Relaxed structures from a DFT study of Gd on Si's site in SiO2 (P3221)

They can include metastable forms and reference structures, such as a clean host or a free molecule. Learned potentials proposed many of the starting structures, and made any amorphous part.

A periodic cell (GdO108Si53, charge +2, atomic moments summing to 0.8 μB), relaxed in r2SCAN:
162
Lattice="7.3794 -4.2605 -10.8317 0 8.521 -10.8317 7.3794 4.2605 10.8317" pbc="T T T"
O 5.863 5.067 -19.174
Gd 8.231 4.56 -18.562
O 6.019 3.608 -17.225
O 9.093 4.752 -16.636
Si 8.871 6.247 -16.081
O 7.257 2.42 -15.318
O 7.748 6.255 -14.944
Si 8.553 1.994 -14.472
Si 6.253 6.324 -14.355
Si 11.253 6.285 -14.393
O 5.851 4.865 -13.802
O 10.627 4.927 -13.803
O 8.271 0.582 -13.744
O 8.826 3.116 -13.359
O 6.214 7.406 -13.163
O 11.464 7.278 -13.141
Si 7.217 0.033 -12.656
Si 4.902 4.218 -12.668
Si 9.694 4.276 -12.657
O 3.896 5.366 -12.134
O 6.328 1.22 -12.045
O 8.716 5.382 -12.001
O 10.606 3.652 -11.478
O 8.05 -0.621 -11.422
O 5.771 3.679 -11.413
O 3.182 7.812 -11.45
O 8.167 7.895 -11.443
O 13.21 8.029 -11.258
Si 3.785 6.414 -10.921
Si 6.224 2.252 -10.802
Si 11.087 2.281 -10.782
Si 8.661 6.49 -10.821
Si 13.709 6.629 -10.614
O 5.182 6.658 -10.181
O 10.137 6.69 -10.19
O 7.637 2.387 -10.045
O 2.744 5.758 -9.848
O 5.147 1.705 -9.734
O 7.723 -2.461 -9.614
O 7.663 5.998 -9.647
O 12.622 6.025 -9.598
O 10.149 1.876 -9.537
Si 6.182 -2.066 -9.158
Si 3.68 1.951 -9.117
Si 1.445 5.886 -8.975
Si 6.198 6.213 -9.004
Si 11.137 6.275 -9.005
Si 8.696 2.054 -8.874
O 2.898 9.265 -8.606
O 8.079 9.136 -8.547
O 5.707 4.852 -8.3
O 10.658 4.97 -8.214
O 6.236 -0.876 -8.097
O 8.338 0.666 -8.116
O 3.744 3.124 -8.002
O 11.255 7.525 -7.969
O 6.228 7.387 -7.89
O 8.719 3.246 -7.794
O 1.803 6.708 -7.502
Si 7.173 8.571 -7.332
Si 12.216 8.584 -7.279
Si 7.422 -0.252 -7.181
Si 4.912 3.938 -7.241
Si 9.689 4.321 -7.088
O 3.209 6.961 -7.129
O 13.793 5.342 -6.674
O 6.255 9.741 -6.699
O 8.276 -1.553 -6.633
O 11.175 1.131 -6.59
O 5.934 2.907 -6.554
O 11.341 9.648 -6.498
O 8.787 5.467 -6.41
O 8.142 8.015 -6.172
O 3.321 -0.626 -6.096
O 0.8 3.548 -6.061
O 4.227 4.81 -6.073
O 10.615 3.613 -5.971
O 6.765 0.501 -5.941
Si 3.634 6.226 -5.622
Si 13.478 6.447 -5.546
Si 3.815 -1.973 -5.371
Si 1.342 2.179 -5.394
Si 11.156 2.216 -5.387
Si 8.475 6.66 -5.37
Si 6.406 1.966 -5.347
O 2.823 2.4 -4.811
O 12.642 2.396 -4.783
O 12.113 6.102 -4.802
O 4.774 7.049 -4.821
O 5.262 -1.753 -4.714
O 10.219 -1.606 -4.669
O 7.764 2.546 -4.708
O 2.369 6.038 -4.685
O 7.237 6.232 -4.437
O 9.737 6.979 -4.435
O 5.274 10.26 -4.299
O 10.195 1.673 -4.203
O 5.292 1.79 -4.202
O 10.162 10.307 -4.247
Si 10.973 6.304 -3.675
Si 5.862 6.567 -3.683
Si 8.738 1.936 -3.567
Si 3.813 1.997 -3.603
Si 13.648 1.984 -3.588
Si 8.686 10.547 -3.646
O 10.562 4.872 -3.052
O 8.145 0.559 -2.974
O 5.377 5.193 -2.986
O 8.156 9.187 -2.972
O 3.319 0.622 -2.91
O 13.204 0.63 -2.837
O 3.8 3.152 -2.474
O 13.652 3.185 -2.503
O 11.45 7.27 -2.485
O 6.065 7.701 -2.536
O 8.737 11.693 -2.5
O 8.797 3.014 -2.38
Si 9.677 4.246 -1.853
Si 2.332 -0.013 -1.81
Si 7.224 0.011 -1.758
Si 4.657 4.349 -1.813
Si 7.199 8.609 -1.813
Si 12.274 -0.004 -1.689
O 11.189 1.075 -1.165
O 8.675 5.333 -1.232
O 1.411 1.133 -1.118
O 6.333 1.201 -1.142
O 3.655 5.339 -1.028
O 6.594 9.855 -0.972
O 5.715 3.725 -0.752
O 10.659 3.671 -0.71
O 8.053 7.79 -0.729
Si 11.092 2.265 -0.087
Si 8.595 6.436 -0.061
Si 1.325 2.305 -0.034
Si 6.233 2.371 -0.04
O 12.604 2.49 0.465
O 10.065 6.691 0.543
O 2.763 2.633 0.613
O 7.675 2.641 0.633
O 5.208 6.751 0.609
O 10.136 1.812 1.127
O 5.2 1.86 1.119
O 7.631 5.937 1.137
O 7.695 11.172 1.197
Si 8.658 2.024 1.758
Si 3.757 2.082 1.772
Si 6.168 6.168 1.77
O 8.136 8.791 2.316
O 5.596 4.781 2.36
O 10.555 4.844 2.403
O 8.764 3.028 3.017
O 6.225 7.208 3.018
O 3.805 3.043 3.053
Si 4.739 4.247 3.624
Si 9.686 4.209 3.609
Si 7.219 8.326 3.593
O 8.73 5.311 4.286
O 5.71 3.689 4.785
Si 6.248 2.278 5.357
O 7.716 2.493 5.985
O 7.746 6.005 6.648

A periodic cell (GdO48Si23, charge +1), relaxed in r2SCAN:
72
Lattice="-4.9196 -8.521 0 -9.8392 0 0 0 0 -10.8317" pbc="T T T"
Si -8.571 -6.359 -10.791
Si -6.071 -1.924 -10.806
Si -10.875 -1.933 -10.713
O -11.933 -5.839 -10.303
O -4.615 -1.694 -10.165
O -7.145 -5.951 -10.132
O -9.49 -1.69 -9.772
O -9.58 -6.946 -9.683
O -4.58 -6.623 -9.735
O -7.015 -2.608 -9.653
O -2.121 -2.429 -9.648
Si -11.098 -6.672 -9.149
Si -6.056 -6.368 -9.077
Si -3.589 -2.212 -9.037
Si -8.418 -2.654 -8.933
O -11.92 -7.982 -8.821
O -9.141 -4.011 -8.536
O -6.419 -7.832 -8.428
O -4.049 -3.614 -8.397
Gd -13.804 -8.34 -7.942
O -3.485 -1.068 -7.897
O -10.967 -5.705 -7.835
O -5.85 -5.401 -7.825
O -8.3 -2.016 -7.315
Si -2.439 -0.032 -7.27
Si -10.02 -4.558 -7.248
Si -4.907 -4.246 -7.186
O -7.278 -1.116 -6.688
O -10.888 -3.378 -6.578
O -5.943 -3.176 -6.62
O -1.246 -0.801 -6.476
O -8.186 -7.539 -6.37
O -13.7 -7.233 -6.251
O -8.96 -5.058 -6.146
O -3.97 -4.687 -5.966
Si -11.079 -2.153 -5.551
Si -6.361 -2.076 -5.569
Si -8.381 -6.313 -5.329
Si -3.553 -6.074 -5.229
O -11.84 -5.967 -4.778
O -2.636 -2.288 -4.787
O -5.084 -1.427 -4.804
O -6.93 -5.96 -4.732
O -9.887 -1.958 -4.511
O -7.35 -2.593 -4.44
O -9.405 -6.725 -4.146
O -4.437 -6.34 -3.893
Si -3.895 -2.033 -3.821
Si -10.9 -6.472 -3.569
Si -5.991 -6.379 -3.481
Si -8.653 -2.311 -3.547
O -4.373 -3.426 -3.141
O -11.455 -7.85 -2.933
O -6.439 -7.832 -2.936
O -8.921 -3.7 -2.798
O -3.444 -1.052 -2.611
O -8.433 -1.099 -2.505
O -10.923 -5.33 -2.413
O -6.152 -5.274 -2.314
Si -5.12 -4.117 -1.874
Si -12.446 -8.471 -1.821
Si -7.407 -8.516 -1.84
Si -9.936 -4.28 -1.698
O -13.392 -7.321 -1.185
O -6.008 -2.99 -1.165
O -8.368 -7.425 -1.142
O -10.697 -3.036 -1.021
O -4.077 -4.749 -0.794
O -6.668 -0.575 -0.598
O -1.545 -0.603 -0.642
O -9.107 -4.966 -0.522
Si -3.542 -6.112 -0.118

A periodic cell (GdO108Si53, charge +1), relaxed in r2SCAN:
162
Lattice="7.3794 -4.2605 -10.8317 0 8.521 -10.8317 7.3794 4.2605 10.8317" pbc="T T T"
O 5.899 4.908 -19.203
Gd 8.503 4.472 -18.792
O 5.877 3.52 -17.118
O 8.678 5.595 -17.119
O 7.485 2.411 -15.504
O 7.746 6.246 -14.793
Si 8.587 1.93 -14.441
Si 11.201 6.261 -14.355
Si 6.221 6.32 -14.311
O 8.157 0.512 -13.812
O 5.74 4.875 -13.773
O 10.58 4.858 -13.842
O 8.765 3.048 -13.296
O 6.133 7.42 -13.124
O 11.453 7.19 -13.047
Si 7.12 -0.039 -12.708
Si 4.793 4.197 -12.655
Si 9.663 4.236 -12.664
O 6.233 1.181 -12.15
O 3.794 5.311 -12.049
O 8.706 5.362 -12.018
O 7.948 -0.651 -11.471
O 10.606 3.659 -11.481
O 3.133 7.753 -11.452
O 8.152 7.871 -11.458
O 5.681 3.62 -11.432
O 13.33 7.941 -11.3
Si 8.711 -1.914 -10.865
Si 6.184 2.19 -10.884
Si 3.772 6.406 -10.869
Si 11.099 2.269 -10.826
Si 8.671 6.474 -10.845
O 7.629 2.376 -10.199
O 5.217 6.668 -10.227
O 10.148 6.676 -10.222
O 5.162 1.571 -9.797
O 2.836 5.781 -9.67
O 7.689 5.97 -9.664
O 7.732 -2.445 -9.618
O 10.122 1.802 -9.634
O 12.627 5.997 -9.613
Si 3.732 1.84 -9.109
Si 6.232 -2.141 -9.01
Si 8.657 2.001 -9.008
Si 6.216 6.179 -9.049
Si 11.137 6.246 -9.029
Si 1.457 5.797 -8.909
O 2.953 9.179 -8.888
O 7.974 9.13 -8.59
O 5.7 4.783 -8.43
O 8.195 0.627 -8.298
O 10.643 4.917 -8.278
O 11.224 7.482 -7.979
O 3.929 2.905 -7.912
O 8.692 3.177 -7.902
O 6.237 7.296 -7.879
O 6.382 -1.147 -7.77
Si 4.835 4.07 -7.275
O 1.594 6.519 -7.339
Si 7.17 8.502 -7.339
Si 12.22 8.52 -7.279
Si 9.668 4.236 -7.176
Si 7.272 0.043 -7.111
O 2.738 7.319 -6.792
O 11.165 1.047 -6.656
O 13.742 5.265 -6.682
O 6.222 1.128 -6.567
O 3.793 5.079 -6.59
O 6.248 9.603 -6.61
O 8.744 5.359 -6.493
O 11.371 9.654 -6.547
O 8.246 7.941 -6.273
O 3.319 -0.645 -6.1
O 10.592 3.524 -6.057
O 5.791 3.601 -6.072
O 0.769 3.503 -6.037
O 8.172 -0.427 -5.863
Si 3.539 6.315 -5.63
Si 11.129 2.125 -5.457
Si 13.543 6.378 -5.523
Si 8.559 6.584 -5.465
Si 3.838 -1.995 -5.394
Si 1.324 2.131 -5.391
Si 6.259 2.228 -5.382
Si 8.711 -1.8 -5.175
O 4.859 6.975 -4.967
O 12.613 2.305 -4.838
O 2.794 2.374 -4.786
O 7.74 2.421 -4.793
O 5.273 -1.744 -4.711
O 10.186 -1.539 -4.552
O 12.354 5.934 -4.551
O 9.907 6.827 -4.626
O 7.341 6.242 -4.468
O 2.568 5.945 -4.426
O 10.17 1.612 -4.261
O 5.23 10.249 -4.264
O 10.162 10.299 -4.275
O 5.274 1.776 -4.187
Si 5.919 6.519 -3.78
Si 11.037 6.21 -3.665
Si 8.689 10.535 -3.657
Si 8.709 1.859 -3.63
Si 13.599 1.892 -3.629
Si 3.797 1.981 -3.582
O 5.424 5.138 -3.11
O 8.138 0.498 -2.985
O 10.573 4.805 -3.031
O 8.192 9.159 -2.977
O 13.159 0.524 -2.895
O 3.315 0.615 -2.873
O 6.097 7.642 -2.611
O 8.787 2.964 -2.455
O 13.57 3.085 -2.532
O 3.795 3.165 -2.488
O 11.322 7.268 -2.488
O 8.724 11.695 -2.523
Si 9.687 4.148 -1.852
Si 4.694 4.361 -1.89
Si 7.227 8.531 -1.851
Si 2.307 -0.022 -1.788
Si 7.199 -0.003 -1.762
Si 12.32 -0.093 -1.664
O 6.372 1.237 -1.174
O 8.726 5.247 -1.185
O 11.339 1.029 -1.052
O 1.411 1.137 -1.096
O 3.715 5.399 -1.143
O 6.574 9.729 -0.983
O 5.773 3.77 -0.838
O 8.095 7.706 -0.778
O 10.675 3.57 -0.713
Si 6.238 2.415 -0.082
Si 11.14 2.22 0.012
Si 8.625 6.377 -0.044
Si 6.369 10.789 0.199
O 2.751 2.817 0.539
O 7.673 2.678 0.62
O 5.199 6.731 0.619
O 10.073 6.673 0.619
O 12.569 2.557 0.712
O 5.176 1.917 1.021
O 10.091 1.743 1.139
O 7.622 5.899 1.128
O 7.748 11.025 1.137
Si 3.691 2.035 1.645
Si 8.613 2.003 1.75
Si 6.156 6.103 1.762
O 5.591 4.704 2.322
O 8.136 8.691 2.325
O 10.539 4.733 2.355
O 3.765 2.956 2.983
O 8.741 2.972 3.037
O 6.218 7.123 3.028
Si 4.699 4.134 3.554
Si 9.68 4.155 3.598
Si 7.191 8.258 3.603
O 8.75 5.29 4.263
O 5.677 3.593 4.726
Si 6.208 2.215 5.373
O 7.68 2.461 5.996
O 7.711 5.93 6.628

A periodic cell (GdO48Si23, charge +1), relaxed in r2SCAN:
72
Lattice="-4.9196 -8.521 0 -9.8392 0 0 0 0 -10.8317" pbc="T T T"
Si -8.571 -6.459 -10.818
Si -10.937 -1.924 -10.751
O -11.899 -5.791 -10.252
O -7.128 -6.161 -10.141
O -7.41 -2.861 -10.097
O -2.381 -2.473 -9.968
O -4.963 -1.863 -9.93
O -9.606 -6.957 -9.693
O -9.713 -1.654 -9.676
O -4.554 -6.486 -9.584
Si -11.106 -6.688 -9.124
Si -3.655 -2.149 -9.052
Si -6.051 -6.172 -8.993
Si -8.562 -2.713 -8.988
O -11.973 -7.983 -8.848
O -9.31 -4.098 -8.644
O -3.31 -0.826 -8.178
O -3.841 -3.419 -8.073
Gd -13.809 -8.508 -8.023
O -6.262 -7.506 -8.046
O -6.033 -4.873 -8.047
O -11.002 -5.814 -7.743
O -8.151 -1.94 -7.668
Si -10.022 -4.626 -7.275
Si -7.287 -8.498 -7.216
Si -4.925 -4.118 -7.111
O -10.837 -3.47 -6.498
O -1.203 -0.881 -6.508
O -4.118 -5.369 -6.348
O -8.886 -5.17 -6.267
O -5.668 -2.927 -6.287
O -8.19 -7.713 -6.171
O -12.928 -8.017 -5.914
O -6.603 -0.046 -5.921
Si -1.32 -2.222 -5.551
Si -6.315 -1.7 -5.4
Si -13.233 -6.394 -5.302
Si -8.37 -6.346 -5.315
O -2.834 -2.297 -5.014
O -11.833 -5.881 -4.76
O -6.912 -5.925 -4.757
O -7.665 -2.224 -4.755
O -10.206 -2.032 -4.283
O -5.166 -1.411 -4.293
O -4.475 -6.744 -4.173
O -9.39 -6.646 -4.103
Si -3.828 -2.142 -3.744
Si -5.957 -6.473 -3.57
Si -8.755 -2.164 -3.587
Si -10.871 -6.359 -3.528
O -4.145 -3.635 -3.182
O -6.538 -7.856 -3.008
O -11.486 -7.664 -2.821
O -8.709 -3.569 -2.792
O -8.512 -0.914 -2.599
O -10.851 -5.117 -2.505
O -3.214 -1.301 -2.515
O -5.901 -5.402 -2.378
Si -4.982 -4.17 -1.896
Si -12.492 -8.399 -1.79
Si -2.452 -0.054 -1.835
Si -9.763 -4.206 -1.74
O -5.871 -2.962 -1.341
O -8.432 -7.579 -1.141
O -13.422 -7.284 -1.065
O -10.506 -2.991 -1.012
O -8.996 -5.079 -0.659
O -4.048 -4.703 -0.686
O -1.439 -0.534 -0.657
O -6.741 -0.65 -0.648
Si -6.243 -2.063 -0.056
Si -3.53 -6.064 -0.006

A periodic cell (GdO108Si53, charge +1), relaxed in r2SCAN:
162
Lattice="7.3794 -4.2605 -10.8317 0 8.521 -10.8317 7.3794 4.2605 10.8317" pbc="T T T"
Gd 8.339 4.336 -18.819
O 6.018 3.551 -17.219
O 9.166 4.56 -16.635
Si 8.923 6.192 -16.097
O 7.261 2.356 -15.343
O 7.791 6.022 -14.992
Si 8.518 1.997 -14.415
Si 6.292 6.224 -14.408
Si 11.312 6.205 -14.379
O 5.818 4.795 -13.851
O 10.699 4.846 -13.771
O 8.207 0.606 -13.666
O 8.745 3.161 -13.326
O 6.296 7.327 -13.235
O 11.392 7.291 -13.194
Si 4.879 4.174 -12.691
Si 7.139 0.012 -12.611
Si 9.696 4.264 -12.638
O 3.875 5.321 -12.178
O 8.774 5.448 -12.054
O 6.215 1.159 -11.961
O 3.131 7.74 -11.497
O 8.193 7.955 -11.516
O 7.979 -0.66 -11.417
O 10.564 3.628 -11.437
O 5.777 3.663 -11.443
O 13.146 7.969 -11.325
Si 3.685 6.335 -10.937
Si 8.664 6.55 -10.876
Si 11.094 2.246 -10.79
Si 6.207 2.258 -10.769
Si 13.654 6.551 -10.724
O 5.08 6.607 -10.191
O 10.106 6.763 -10.185
O 7.669 2.352 -10.102
O 2.627 5.633 -9.936
O 7.616 6.032 -9.764
O 12.561 5.952 -9.701
O 7.709 -2.494 -9.643
O 5.178 1.846 -9.597
O 10.155 1.786 -9.565
Si 6.184 -2.144 -9.143
Si 6.171 6.221 -9.073
Si 11.112 6.226 -9.051
Si 3.694 2.082 -9.004
Si 1.335 5.813 -9.008
Si 8.695 1.956 -8.921
O 2.833 9.187 -8.709
O 8.135 9.14 -8.48
O 10.577 4.883 -8.359
O 13.211 9.214 -8.414
O 5.779 4.845 -8.332
O 8.314 0.545 -8.217
O 6.223 -1.019 -8.005
O 6.227 7.403 -7.974
O 3.682 3.306 -7.937
O 11.272 7.398 -7.935
O 8.696 3.121 -7.801
O 1.59 6.623 -7.662
Si 7.18 8.528 -7.333
Si 12.231 8.5 -7.297
Si 7.385 -0.248 -7.177
Si 9.685 4.235 -7.172
Si 4.767 4.271 -7.211
O 13.73 5.247 -6.691
O 6.259 9.664 -6.658
O 11.186 1.034 -6.619
O 8.281 -1.492 -6.512
O 8.826 5.389 -6.464
O 4.014 5.535 -6.52
O 11.35 9.569 -6.515
O 6.658 0.771 -6.181
O 5.641 3.336 -6.215
O 8.123 7.902 -6.188
O 3.334 -0.702 -6.112
O 0.823 3.53 -6.134
O 10.67 3.555 -6.095
O 3.188 8.323 -5.928
Si 13.486 6.38 -5.578
Si 11.149 2.157 -5.458
Si 3.56 6.687 -5.469
Si 3.854 -2.039 -5.395
Si 6.293 2.136 -5.362
Si 1.335 2.194 -5.392
Si 8.495 6.552 -5.402
O 5.333 -1.81 -4.784
O 2.819 2.428 -4.808
O 12.608 2.351 -4.798
O 12.124 6.052 -4.809
O 10.296 -1.757 -4.708
O 7.687 2.636 -4.72
O 4.873 7.039 -4.608
O 2.411 6.082 -4.542
O 7.282 6.055 -4.477
O 9.735 6.91 -4.452
O 10.115 1.686 -4.303
O 5.264 1.716 -4.19
O 5.369 10.236 -4.225
O 10.219 10.285 -4.231
Si 10.979 6.249 -3.695
Si 8.72 10.515 -3.663
Si 3.787 1.964 -3.597
Si 8.684 1.983 -3.626
Si 13.616 1.987 -3.596
Si 5.978 6.404 -3.615
O 8.091 0.585 -3.07
O 10.575 4.813 -3.074
O 5.482 5.013 -2.976
O 8.199 9.15 -2.987
O 3.27 0.586 -2.937
O 13.2 0.607 -2.874
O 3.775 3.103 -2.454
O 13.578 3.189 -2.511
O 11.437 7.21 -2.492
O 8.693 11.683 -2.541
O 8.789 3.014 -2.394
O 6.246 7.489 -2.446
Si 9.678 4.241 -1.857
Si 2.29 -0.039 -1.819
Si 7.212 0.011 -1.834
Si 4.658 4.281 -1.798
Si 7.267 8.556 -1.811
Si 12.242 -0.014 -1.738
O 11.206 1.108 -1.215
O 6.28 1.157 -1.202
O 8.727 5.382 -1.243
O 1.411 1.129 -1.117
O 3.69 5.369 -1.104
O 6.483 9.779 -1.102
O 5.665 3.659 -0.697
O 10.644 3.673 -0.692
O 8.149 7.85 -0.668
Si 11.101 2.26 -0.094
Si 1.344 2.308 -0.025
Si 6.168 2.275 -0.034
Si 8.631 6.454 -0.033
O 12.59 2.491 0.507
O 7.626 2.536 0.618
O 2.764 2.734 0.578
O 5.205 6.708 0.625
O 10.087 6.689 0.608
O 7.644 11.081 0.988
O 5.138 1.736 1.09
O 10.123 1.773 1.089
O 7.63 5.897 1.11
Si 3.663 1.966 1.728
Si 8.659 2.012 1.739
Si 6.169 6.092 1.771
O 7.989 8.679 2.176
O 5.612 4.685 2.33
O 10.621 4.972 2.542
O 8.799 3.095 2.925
O 3.805 2.942 3.022
O 6.209 7.085 3.057
Si 7.191 8.269 3.535
Si 4.733 4.134 3.578
Si 9.709 4.216 3.634
O 8.721 5.25 4.367
O 5.706 3.612 4.767
Si 6.279 2.229 5.363
O 7.777 2.434 5.93
O 7.731 6.075 6.661

A periodic cell (GdO48Si23, charge +1), relaxed in r2SCAN:
72
Lattice="-4.9196 -8.521 0 -9.8392 0 0 0 0 -10.8317" pbc="T T T"
Si -13.454 -6.371 -10.726
Si -8.767 -6.406 -10.661
O -9.42 -1.834 -10.353
O -4.578 -1.861 -10.233
O -5.097 -6.53 -10.117
O -10.019 -7.043 -9.839
O -2.051 -2.577 -9.834
O -7.059 -2.578 -9.644
O -12.449 -6.475 -9.473
O -7.604 -6.286 -9.547
Si -8.573 -2.429 -9.1
Si -3.449 -2.193 -9.143
Si -6.137 -6.349 -8.93
Si -11.126 -6.9 -8.644
O -9.21 -3.857 -8.61
O -3.855 -3.441 -8.211
O -3.266 -0.855 -8.232
O -6.073 -7.704 -7.962
O -5.88 -5.099 -7.956
O -11.085 -8.44 -7.86
O -8.693 -1.457 -7.857
O -10.714 -5.76 -7.608
Si -7.365 -8.438 -7.254
Si -9.921 -4.405 -7.275
Si -5.018 -3.954 -7.224
O -5.974 -2.7 -6.861
O -13.235 -6.636 -6.808
O -10.969 -3.353 -6.592
O -8.262 -7.341 -6.53
Gd -9.117 -0.04 -6.466
O -6.554 -0.126 -6.43
O -1.618 -0.802 -6.152
O -8.832 -4.771 -6.124
O -4.381 -4.438 -5.801
Si -6.065 -1.608 -5.702
Si -3.652 -5.845 -5.459
Si -8.506 -6.184 -5.412
Si -1.317 -2.255 -5.447
O -9.725 -1.877 -4.764
O -4.708 -1.509 -4.835
O -7.249 -1.974 -4.658
O -4.737 -6.849 -4.627
O -9.731 -6.711 -4.516
O -7.174 -5.919 -4.548
O -12.208 -5.708 -4.5
O -2.39 -2.583 -4.339
Si -8.535 -2.209 -3.685
Si -6.024 -6.584 -3.635
Si -11.049 -6.438 -3.632
Si -3.788 -2.154 -3.645
O -6.586 -7.969 -3.043
O -11.557 -7.844 -3.015
O -8.746 -3.637 -2.951
O -4.341 -3.49 -2.954
O -8.542 -1.039 -2.584
O -10.659 -5.436 -2.451
O -3.588 -1.061 -2.483
O -5.589 -5.666 -2.406
Si -7.505 -8.512 -1.814
Si -9.757 -4.284 -1.806
Si -7.456 -0.09 -1.838
Si -4.833 -4.413 -1.73
O -10.763 -3.108 -1.352
O -8.36 -7.371 -1.065
O -13.163 -7.56 -0.93
O -5.91 -3.584 -0.877
O -6.49 -1.004 -0.938
O -3.647 -4.975 -0.751
O -1.613 -0.656 -0.722
O -9.018 -4.945 -0.519
Si -10.881 -2.043 -0.149
Si -6.033 -2.234 0

A periodic cell (GdO108Si53, charge +1), relaxed in r2SCAN:
162
Lattice="7.3794 -4.2605 -10.8317 0 8.521 -10.8317 7.3794 4.2605 10.8317" pbc="T T T"
O 6.034 5.04 -18.777
Gd 8.089 4.193 -17.329
O 5.701 3.524 -16.856
O 7.514 2.48 -15.565
O 7.671 6.025 -15.337
Si 8.733 2.115 -14.517
Si 6.268 6.278 -14.515
Si 11.12 6.478 -14.383
O 5.761 4.849 -13.953
O 8.48 0.686 -13.82
O 10.569 5.056 -13.847
O 8.777 3.24 -13.375
O 6.401 7.306 -13.289
O 11.283 7.489 -13.14
Si 4.906 4.242 -12.709
Si 9.7 4.371 -12.669
Si 7.604 -0.007 -12.604
O 3.99 5.369 -12.03
O 8.735 5.457 -11.981
O 6.634 1.103 -11.942
O 5.925 3.635 -11.621
O 8.569 -0.644 -11.457
O 10.646 3.698 -11.546
O 3.33 7.823 -11.458
O 8.185 7.959 -11.455
O 13.174 7.941 -11.368
Si 6.352 2.282 -10.863
Si 11.142 2.318 -10.867
Si 3.848 6.436 -10.821
Si 8.73 6.585 -10.818
Si 8.705 -2.07 -10.665
O 10.231 6.766 -10.249
O 7.72 2.61 -10.089
O 5.288 6.701 -10.142
O 7.354 -2.305 -9.829
O 5.202 1.833 -9.822
O 2.825 5.857 -9.712
O 12.695 5.998 -9.673
O 10.183 1.873 -9.648
O 7.788 6.113 -9.595
Si 3.789 2.07 -9.073
Si 1.328 6.065 -9.13
Si 11.232 6.306 -9.075
Si 8.748 2.106 -8.961
Si 6.31 6.264 -8.972
Si 6.149 -2.074 -8.821
O 8.236 0.729 -8.292
O 5.874 4.843 -8.342
O 10.714 4.995 -8.305
O 8.119 9.139 -8.304
O 1.219 7.15 -7.974
O 11.34 7.539 -8.02
O 3.89 3.204 -7.915
O 8.841 3.215 -7.801
O 6.299 7.356 -7.772
O 3.727 8.68 -7.83
O 6.327 -0.918 -7.723
Si 4.784 4.365 -7.252
Si 9.78 4.343 -7.158
Si 12.174 8.57 -7.15
Si 7.214 0.288 -7.122
Si 7.193 8.54 -7.137
O 8.876 -2.405 -6.776
O 3.869 5.652 -6.835
O 6.255 1.498 -6.66
O 13.683 5.34 -6.647
O 8.825 5.475 -6.529
O 6.265 9.704 -6.516
O 11.21 9.653 -6.494
O 11.263 1.134 -6.442
O 3.324 8.336 -6.431
O 3.219 -0.608 -6.079
O 0.772 3.627 -6.098
O 10.723 3.692 -6.018
O 8.123 7.948 -5.955
O 5.522 3.851 -5.901
O 8.022 -0.144 -5.779
Si 3.827 6.827 -5.746
Si 1.307 2.222 -5.501
Si 3.745 -1.949 -5.372
Si 8.716 -1.559 -5.431
Si 6.15 2.461 -5.355
Si 13.464 6.313 -5.402
Si 11.158 2.3 -5.316
Si 8.636 6.55 -5.347
O 5.17 6.863 -4.86
O 5.219 -1.682 -4.776
O 2.756 2.449 -4.843
O 7.598 2.69 -4.681
O 2.603 6.571 -4.701
O 10.066 -1.376 -4.582
O 12.577 2.548 -4.582
O 10.067 6.81 -4.645
O 12.457 5.807 -4.297
O 7.579 5.979 -4.27
O 5.145 10.47 -4.283
O 5.194 1.796 -4.23
O 10.053 1.863 -4.22
O 10.165 10.318 -4.188
Si 6.117 6.276 -3.658
Si 3.709 1.989 -3.623
Si 13.713 2.011 -3.563
Si 8.601 2.085 -3.561
Si 11.072 6.202 -3.546
Si 8.699 10.506 -3.535
O 5.569 4.917 -2.968
O 3.21 0.619 -2.933
O 13.233 0.633 -2.883
O 8.054 0.699 -2.946
O 10.529 4.843 -2.903
O 8.197 9.103 -2.915
O 3.688 3.158 -2.507
O 6.21 7.41 -2.516
O 14.033 3.127 -2.433
O 11.345 7.314 -2.424
O 8.756 11.619 -2.368
O 8.692 3.103 -2.305
Si 7.195 0.012 -1.766
Si 4.64 4.252 -1.809
Si 7.159 8.512 -1.823
Si 2.348 -0.044 -1.727
Si 12.283 0.08 -1.706
Si 9.62 4.265 -1.7
O 6.189 9.689 -1.278
O 3.741 5.436 -1.178
O 6.16 1.037 -1.071
O 11.446 1.312 -1.11
O 8.687 5.434 -1.118
O 1.454 1.07 -0.984
O 5.445 3.518 -0.613
O 8.005 7.885 -0.597
O 10.59 3.709 -0.528
Si 6.277 10.74 -0.055
Si 5.966 2.153 0.095
Si 11.025 2.283 0.095
Si 8.606 6.539 0.056
O 7.795 10.81 0.452
O 5.244 6.77 0.571
O 10.07 6.812 0.673
O 7.369 2.506 0.795
O 9.815 1.611 0.899
O 2.511 2.063 1.25
O 12.208 2.479 1.165
O 7.639 5.964 1.217
O 4.996 1.572 1.263
Si 8.527 1.979 1.776
Si 6.152 6.203 1.788
Si 3.724 1.723 2.269
O 8.128 8.922 2.3
O 5.524 4.839 2.375
O 10.724 4.939 2.445
O 8.845 3.126 2.861
O 6.207 7.278 3.002
O 3.931 2.957 3.281
Si 9.734 4.28 3.534
Si 7.215 8.418 3.527
Si 4.799 4.256 3.698
O 8.757 5.412 4.131
O 5.907 3.767 4.771
Si 6.255 2.344 5.447
O 7.7 2.474 6.132
O 7.686 5.947 6.468
